Relaxed structures: CuSnO2

Sheets with different numbers of (001) layers were taken from layered CuSnO2, stacked as in the bulk. Indices refer to the conventional cell of the ordered crystal (P4mm). Each sheet stands free in vacuum, and its atoms and in-plane lattice relaxed.

CuSnO2 (P4mm), relaxed in LDA (CP2K):
{"group": "P4mm", "cell": {"a": 3.775, "c": 4.144}, "sites": [["Cu", "1b", 0.5, 0.5, 0.8638], ["O", "2c", 0, 0.5, 0.9502], ["Sn", "1a", 0, 0, 0.2358]]}

A sheet of CuSnO2 (P4mm), 1 layer, relaxed in r2SCAN+D3(BJ) (VASP):
4
Lattice="3.7863 0 0 0 3.7863 0 0 0 14.5609" pbc="T T F"
Sn 0 0 6.521
O 1.893 0 7.703
O 0 1.893 7.703
Cu 1.893 1.893 8.042

A sheet of CuSnO2 (P4mm), 1 layer, relaxed in LDA (CP2K):
4
Lattice="3.7525 0 0 0 3.7525 0 0 0 14.5609" pbc="T T F"
Sn 0 0 6.516
O 1.876 0 7.697
O 0 1.876 7.697
Cu 1.876 1.876 8.057

A sheet of CuSnO2 (P4mm), 2 layers, relaxed in r2SCAN+D3(BJ) (VASP):
8
Lattice="3.7846 0 0 0 3.7846 0 0 0 18.9243" pbc="T T F"
Sn 0 0 6.442
O 1.892 0 7.622
O 0 1.892 7.622
Cu 1.892 1.892 7.987
Sn 0 0 10.957
O 1.892 0 12.141
O 0 1.892 12.141
Cu 1.892 1.892 12.477

A sheet of CuSnO2 (P4mm), 2 layers, relaxed in LDA (CP2K):
8
Lattice="3.7577 0 0 0 3.7577 0 0 0 18.9243" pbc="T T F"
Sn 0 0 6.571
O 1.879 0 7.75
O 0 1.879 7.75
Cu 1.879 1.879 8.129
Sn 0 0 10.82
O 1.879 0 12.006
O 0 1.879 12.006
Cu 1.879 1.879 12.359

A sheet of CuSnO2 (P4mm), 3 layers, relaxed in r2SCAN+D3(BJ) (VASP):
12
Lattice="3.7847 0 0 0 3.7847 0 0 0 23.2876" pbc="T T F"
Sn 0 0 6.379
O 1.892 0 7.558
O 0 1.892 7.558
Cu 1.892 1.892 7.925
Sn 0 0 10.885
O 1.892 0 12.064
O 0 1.892 12.064
Cu 1.892 1.892 12.425
Sn 0 0 15.379
O 1.892 0 16.564
O 0 1.892 16.564
Cu 1.892 1.892 16.9

A sheet of CuSnO2 (P4mm), 3 layers, relaxed in LDA (CP2K):
12
Lattice="3.7619 0 0 0 3.7619 0 0 0 23.2876" pbc="T T F"
Sn 0 0 6.645
O 1.881 0 7.822
O 0 1.881 7.822
Cu 1.881 1.881 8.197
Sn 0 0 10.882
O 1.881 0 12.071
O 0 1.881 12.071
Cu 1.881 1.881 12.438
Sn 0 0 15.104
O 1.881 0 16.288
O 0 1.881 16.288
Cu 1.881 1.881 16.638
